Relaxed structures: RbLuSe2

One point defect at a time was put into RbLuSe2: Se vacancy; Rb vacancy; Lu vacancy. The perfect cell has 28 atoms. Its lattice was held, and the atoms relaxed.

A neutral Se vacancy in RbLuSe2 (R-3m), 28-atom cell, relaxed in PBE (VASP):
{"group": "R3", "cell": {"a": 11.018, "c": 23.934}, "sites": [["Lu", "3a", 0, 0, 0.6426], ["Lu", "9b", 0.0483, 0.2386, 0.3093], ["Lu", "9b", 0.1437, 0.7137, 0.6431], ["Rb", "3a", 0, 0, 0.143], ["Rb", "9b", 0.0465, 0.2333, 0.811], ["Rb", "9b", 0.1433, 0.7149, 0.1427], ["Se", "3a", 0, 0, 0.3731], ["Se", "9b", 0.0467, 0.2372, 0.0397], ["Se", "9b", 0.0487, 0.2397, 0.5787], ["Se", "9b", 0.1417, 0.7131, 0.3729], ["Se", "9b", 0.1427, 0.7159, 0.9121]]}

A neutral Rb vacancy in RbLuSe2 (R-3m), 28-atom cell, relaxed in PBE (VASP):
{"group": "R-3", "cell": {"a": 11.018, "c": 23.934}, "sites": [["Lu", "3b", 0, 0, 0.5], ["Lu", "18f", 0.0459, 0.2371, 0.1668], ["Rb", "18f", 0.0572, 0.2513, 0.6667], ["Se", "6c", 0, 0, 0.2321], ["Se", "18f", 0.0462, 0.2359, 0.8959], ["Se", "18f", 0.0486, 0.2377, 0.4359]]}

A neutral Lu vacancy in RbLuSe2 (R-3m), 28-atom cell, spin-polarized, relaxed in PBE (VASP):
{"group": "R-3", "cell": {"a": 11.018, "c": 23.934}, "sites": [["Lu", "18f", 0.0476, 0.2387, 0.6665], ["Rb", "3b", 0, 0, 0.5], ["Rb", "18f", 0.0507, 0.2342, 0.1629], ["Se", "6c", 0, 0, 0.2691], ["Se", "18f", 0.0486, 0.2381, 0.398], ["Se", "18f", 0.0517, 0.2547, 0.9359]]}
